Relaxed structures: HfZrGe2S2

In HfZrGe2S2, one S atom in 8 (next to 4 Hf and 1 Zr) was replaced by P or Br. All runs used one cell of 24 atoms, in which the atoms and the lattice relaxed.

P substituting for S (next to 4 Hf and 1 Zr) in HfZrGe2S2 (P4mm), 1 in 8, relaxed in r2SCAN (VASP):
{"group": "I4mm", "cell": {"a": 7.244, "c": 16.057}, "sites": [["Ge", "8d", 0, 0.25, 0.7495], ["Ge", "8d", 0, 0.2503, 0.2489], ["Hf", "8c", 0.247, 0.247, 0.6118], ["P", "2a", 0, 0, 0.5608], ["S", "2a", 0, 0, 0.0602], ["S", "4b", 0, 0.5, 0.0614], ["S", "8c", 0.2499, 0.2499, 0.9409], ["Zr", "2a", 0, 0, 0.3884], ["Zr", "2a", 0, 0, 0.8876], ["Zr", "4b", 0, 0.5, 0.388]]}

P substituting for S (next to 4 Hf and 1 Zr) in HfZrGe2S2 (P4mm), 1 in 8, relaxed in PBE (Quantum ESPRESSO):
{"group": "I4mm", "cell": {"a": 7.277, "c": 16.104}, "sites": [["Ge", "8d", 0, 0.2501, 0.7498], ["Ge", "8d", 0, 0.2503, 0.2492], ["Hf", "8c", 0.2471, 0.2471, 0.6112], ["P", "2a", 0, 0, 0.5605], ["S", "2a", 0, 0, 0.0596], ["S", "4b", 0, 0.5, 0.0608], ["S", "8c", 0.25, 0.25, 0.4409], ["Zr", "2a", 0, 0, 0.3887], ["Zr", "2a", 0, 0, 0.8881], ["Zr", "4b", 0, 0.5, 0.3886]]}

Br substituting for S (next to 4 Hf and 1 Zr) in HfZrGe2S2 (P4mm), 1 in 8, relaxed in r2SCAN (VASP):
{"group": "I4mm", "cell": {"a": 7.302, "c": 16.067}, "sites": [["Br", "2a", 0, 0, 0.56], ["Ge", "8d", 0, 0.2504, 0.7477], ["Ge", "8d", 0, 0.2507, 0.2502], ["Hf", "8c", 0.2394, 0.2394, 0.1152], ["S", "2a", 0, 0, 0.0617], ["S", "4b", 0, 0.5, 0.0621], ["S", "8c", 0.2496, 0.2496, 0.9403], ["Zr", "2a", 0, 0, 0.3824], ["Zr", "2a", 0, 0, 0.8845], ["Zr", "4b", 0, 0.5, 0.3867]]}

Br substituting for S (next to 4 Hf and 1 Zr) in HfZrGe2S2 (P4mm), 1 in 8, relaxed in PBE (Quantum ESPRESSO):
{"group": "I4mm", "cell": {"a": 7.334, "c": 16.128}, "sites": [["Br", "2a", 0, 0, 0.5596], ["Ge", "8d", 0, 0.2504, 0.7479], ["Ge", "8d", 0, 0.2507, 0.2507], ["Hf", "8c", 0.2389, 0.2389, 0.1143], ["S", "2a", 0, 0, 0.0608], ["S", "4b", 0, 0.5, 0.0616], ["S", "8c", 0.2496, 0.2496, 0.9403], ["Zr", "2a", 0, 0, 0.3831], ["Zr", "2a", 0, 0, 0.8854], ["Zr", "4b", 0, 0.5, 0.3876]]}
